Relaxed structures: Li2CaSi

The Si and Ca atoms of Li2CaSi were arranged in different patterns on the sites that they share. All patterns used one cell of 16 atoms with 8 of these sites, and the atoms and the lattice relaxed.

Li2CaSi (Fm-3m), relaxed in PBE (GPAW):
{"group": "Fm-3m", "cell": {"a": 6.578}, "sites": [["Ca", "4b", 0, 0, 0.5], ["Li", "8c", 0.25, 0.25, 0.25], ["Si", "4a", 0, 0, 0]]}

Li2CaSi (P4/mmm), P4/mmm order with 67% unlike pairs, relaxed in PBE (GPAW):
{"group": "P4/mmm", "cell": {"a": 4.3, "c": 4.616}, "sites": [["Ca", "1c", 0.5, 0.5, 0], ["Li", "2e", 0, 0.5, 0.5], ["Si", "1a", 0, 0, 0]]}

Li2CaSi (P4/mmm), P4/mmm order with 33% unlike pairs, relaxed in PBE (GPAW):
{"group": "P4/mmm", "cell": {"a": 3.544, "c": 6.681}, "sites": [["Ca", "1b", 0, 0, 0.5], ["Li", "2h", 0.5, 0.5, 0.1873], ["Si", "1a", 0, 0, 0]]}
